Relaxed structures: AgInO2

In AgInO2, one In atom in 7 was replaced by P, Rh or Ir. All runs used one cell of 28 atoms, in which the atoms and the lattice relaxed.

P substituting for In in AgInO2 (R-3m), 1 in 7, relaxed in r2SCAN:
{"group": "R-3", "cell": {"a": 8.476, "c": 19.28}, "sites": [["Ag", "3b", 0, 0, 0.5], ["Ag", "18f", 0.0433, 0.8202, 0.1643], ["In", "18f", 0.0525, 0.8098, 0.6668], ["O", "6c", 0, 0, 0.3909], ["O", "18f", 0.0367, 0.8483, 0.0505], ["O", "18f", 0.0496, 0.8082, 0.2766], ["P", "3a", 0, 0, 0]]}

P substituting for In in AgInO2 (R-3m), 1 in 7, relaxed in PBEsol:
{"group": "R-3", "cell": {"a": 8.488, "c": 19.072}, "sites": [["Ag", "3b", 0, 0, 0.5], ["Ag", "18f", 0.0411, 0.8214, 0.1642], ["In", "18f", 0.0524, 0.8099, 0.6668], ["O", "6c", 0, 0, 0.3914], ["O", "18f", 0.0366, 0.8481, 0.0512], ["O", "18f", 0.0497, 0.8081, 0.2756], ["P", "3a", 0, 0, 0]]}

P substituting for In in AgInO2 (R-3m), 1 in 7, relaxed in HISS:
{"group": "R-3", "cell": {"a": 8.448, "c": 19.185}, "sites": [["Ag", "3b", 0, 0, 0.5], ["Ag", "18f", 0.046, 0.819, 0.1642], ["In", "18f", 0.0524, 0.8096, 0.6667], ["O", "6c", 0, 0, 0.3901], ["O", "18f", 0.0368, 0.8493, 0.0499], ["O", "18f", 0.0486, 0.8075, 0.2775], ["P", "3a", 0, 0, 0]]}

Rh substituting for In in AgInO2 (R-3m), 1 in 7, relaxed in r2SCAN:
{"group": "R-3", "cell": {"a": 8.613, "c": 18.895}, "sites": [["Ag", "3b", 0, 0, 0.5], ["Ag", "18f", 0.0462, 0.8168, 0.1654], ["In", "18f", 0.0502, 0.8095, 0.6668], ["O", "6c", 0, 0, 0.3903], ["O", "18f", 0.0447, 0.8197, 0.055], ["O", "18f", 0.0501, 0.811, 0.2759], ["Rh", "3a", 0, 0, 0]]}

Rh substituting for In in AgInO2 (R-3m), 1 in 7, relaxed in PBEsol:
{"group": "R-3", "cell": {"a": 8.607, "c": 18.747}, "sites": [["Ag", "3a", 0, 0, 0], ["Ag", "18f", 0.0454, 0.2273, 0.6652], ["In", "18f", 0.0503, 0.2408, 0.1668], ["O", "6c", 0, 0, 0.1093], ["O", "18f", 0.0441, 0.2224, 0.555], ["O", "18f", 0.0504, 0.2393, 0.7754], ["Rh", "3b", 0, 0, 0.5]]}

Rh substituting for In in AgInO2 (R-3m), 1 in 7, relaxed in HISS:
{"group": "R-3", "cell": {"a": 8.584, "c": 18.735}, "sites": [["Ag", "3a", 0, 0, 0], ["Ag", "18f", 0.0468, 0.231, 0.6654], ["In", "18f", 0.0502, 0.2408, 0.1668], ["O", "6c", 0, 0, 0.1101], ["O", "18f", 0.0449, 0.2256, 0.5546], ["O", "18f", 0.05, 0.2391, 0.7763], ["Rh", "3b", 0, 0, 0.5]]}

Ir substituting for In in AgInO2 (R-3m), 1 in 7, relaxed in r2SCAN:
{"group": "R-3", "cell": {"a": 8.64, "c": 18.882}, "sites": [["Ag", "3a", 0, 0, 0], ["Ag", "18f", 0.0461, 0.2295, 0.6652], ["In", "18f", 0.0491, 0.2396, 0.1669], ["Ir", "3b", 0, 0, 0.5], ["O", "6c", 0, 0, 0.1098], ["O", "18f", 0.0452, 0.2261, 0.5544], ["O", "18f", 0.0498, 0.239, 0.7759]]}

Ir substituting for In in AgInO2 (R-3m), 1 in 7, relaxed in PBEsol:
{"group": "R-3", "cell": {"a": 8.639, "c": 18.746}, "sites": [["Ag", "3a", 0, 0, 0], ["Ag", "18f", 0.0449, 0.2268, 0.6651], ["In", "18f", 0.0491, 0.2394, 0.1669], ["Ir", "3b", 0, 0, 0.5], ["O", "6c", 0, 0, 0.1093], ["O", "18f", 0.0444, 0.2227, 0.5544], ["O", "18f", 0.0499, 0.2391, 0.7755]]}

Ir substituting for In in AgInO2 (R-3m), 1 in 7, relaxed in HISS:
{"group": "R-3", "cell": {"a": 8.611, "c": 18.721}, "sites": [["Ag", "3a", 0, 0, 0], ["Ag", "18f", 0.0478, 0.2324, 0.6652], ["In", "18f", 0.0492, 0.2397, 0.167], ["Ir", "3b", 0, 0, 0.5], ["O", "6c", 0, 0, 0.1103], ["O", "18f", 0.0457, 0.2278, 0.5542], ["O", "18f", 0.05, 0.2391, 0.7761]]}
